Relaxed structures: Ru3Ga2Al

Films of Ru3Ga2Al with (010) faces were cut to different thicknesses. Each has the bulk's composition, and bare surfaces. Indices refer to the conventional cell of the ordered crystal (Cmmm). On the cubic axes of the simpler crystal in which Al and Ga aren't told apart, (010) is of the type {110}. The in-plane lattice was held at the bulk's, and all atoms relaxed.

Ru3Ga2Al (Cmmm), relaxed in r2SCAN+SOC:
{"group": "Cmmm", "cell": {"a": 4.227, "b": 12.692, "c": 2.998}, "sites": [["Al", "2c", 0, 0.5, 0.5], ["Ga", "4j", 0, 0.1647, 0.5], ["Ru", "2a", 0, 0, 0], ["Ru", "4i", 0, 0.3322, 0]]}

The (010) surface of Ru3Ga2Al (Cmmm), 6.3 Å film, relaxed in r2SCAN:
6
Lattice="2.9981 0 0 0 4.2262 0 0 0 17.2488" pbc="T T F"
Ga 1.499 2.113 6.494
Ru 0 0 6.565
Al 1.499 0 8.624
Ru 0 2.113 8.624
Ru 0 0 10.684
Ga 1.499 2.113 10.755

The (010) surface of Ru3Ga2Al (Cmmm), 6.3 Å film, relaxed in PBEsol:
6
Lattice="2.9898 0 0 0 4.2151 0 0 0 17.2488" pbc="T T F"
Ga 1.495 2.108 6.471
Ru 0 0 6.589
Al 1.495 0 8.624
Ru 0 2.108 8.624
Ru 0 0 10.66
Ga 1.495 2.108 10.778

The (010) surface of Ru3Ga2Al (Cmmm), 6.3 Å film, relaxed in r2SCAN+SOC:
6
Lattice="2.998 0 0 0 4.2267 0 0 0 17.2488" pbc="T T F"
Ga 1.499 2.113 6.492
Ru 0 0 6.566
Al 1.499 0 8.624
Ru 0 2.113 8.624
Ru 0 0 10.682
Ga 1.499 2.113 10.757

The (010) surface of Ru3Ga2Al (Cmmm), 12.7 Å film, relaxed in r2SCAN:
12
Lattice="2.9981 0 0 0 4.2262 0 0 0 23.5752" pbc="T T F"
Ga 1.499 2.113 6.475
Ru 0 0 6.554
Al 1.499 0 8.618
Ru 0 2.113 8.625
Ru 0 0 10.736
Ga 1.499 2.113 10.705
Ru 0 2.113 12.839
Ga 1.499 0 12.87
Ru 0 0 14.95
Al 1.499 2.113 14.957
Ru 0 2.113 17.021
Ga 1.499 0 17.1

The (010) surface of Ru3Ga2Al (Cmmm), 12.7 Å film, relaxed in PBEsol:
12
Lattice="2.9898 0 0 0 4.2151 0 0 0 23.5752" pbc="T T F"
Ga 1.495 2.108 6.455
Ru 0 0 6.588
Al 1.495 0 8.646
Ru 0 2.108 8.624
Ga 1.495 2.108 10.696
Ru 0 0 10.755
Ru 0 2.108 12.82
Ga 1.495 0 12.879
Al 1.495 2.108 14.929
Ru 0 0 14.952
Ru 0 2.108 16.987
Ga 1.495 0 17.12

The (010) surface of Ru3Ga2Al (Cmmm), 12.7 Å film, relaxed in r2SCAN+SOC:
12
Lattice="2.998 0 0 0 4.2267 0 0 0 23.5752" pbc="T T F"
Ga 1.499 2.113 6.471
Ru 0 0 6.554
Al 1.499 0 8.62
Ru 0 2.113 8.623
Ru 0 0 10.738
Ga 1.499 2.113 10.703
Ru 0 2.113 12.837
Ga 1.499 0 12.872
Ru 0 0 14.952
Al 1.499 2.113 14.955
Ru 0 2.113 17.022
Ga 1.499 0 17.104

The (010) surface of Ru3Ga2Al (Cmmm), 19.0 Å film, relaxed in r2SCAN:
18
Lattice="2.9981 0 0 0 4.2262 0 0 0 29.9016" pbc="T T F"
Ru 0 0 6.54
Ga 1.499 2.113 6.47
Al 1.499 0 8.609
Ru 0 2.113 8.616
Ru 0 0 10.726
Ga 1.499 2.113 10.697
Ru 0 2.113 12.823
Ga 1.499 0 12.86
Ru 0 0 14.951
Al 1.499 2.113 14.951
Ga 1.499 0 17.041
Ru 0 2.113 17.078
Ru 0 0 19.176
Ga 1.499 2.113 19.205
Al 1.499 0 21.293
Ru 0 2.113 21.285
Ru 0 0 23.362
Ga 1.499 2.113 23.432

The (010) surface of Ru3Ga2Al (Cmmm), 19.0 Å film, relaxed in PBEsol:
18
Lattice="2.9898 0 0 0 4.2151 0 0 0 29.9016" pbc="T T F"
Ga 1.495 2.108 6.459
Ru 0 0 6.583
Al 1.495 0 8.643
Ru 0 2.108 8.624
Ru 0 0 10.748
Ga 1.495 2.108 10.701
Ru 0 2.108 12.819
Ga 1.495 0 12.871
Ru 0 0 14.951
Al 1.495 2.108 14.951
Ga 1.495 0 17.031
Ru 0 2.108 17.083
Ru 0 0 19.154
Ga 1.495 2.108 19.201
Al 1.495 0 21.259
Ru 0 2.108 21.277
Ru 0 0 23.319
Ga 1.495 2.108 23.442

The (010) surface of Ru3Ga2Al (Cmmm), 19.0 Å film, relaxed in r2SCAN+SOC:
18
Lattice="2.998 0 0 0 4.2267 0 0 0 29.9016" pbc="T T F"
Ru 0 0 6.54
Ga 1.499 2.113 6.465
Al 1.499 0 8.61
Ru 0 2.113 8.613
Ru 0 0 10.726
Ga 1.499 2.113 10.694
Ru 0 2.113 12.821
Ga 1.499 0 12.861
Ru 0 0 14.951
Al 1.499 2.113 14.951
Ga 1.499 0 17.041
Ru 0 2.113 17.081
Ru 0 0 19.176
Ga 1.499 2.113 19.207
Al 1.499 0 21.292
Ru 0 2.113 21.288
Ru 0 0 23.362
Ga 1.499 2.113 23.437
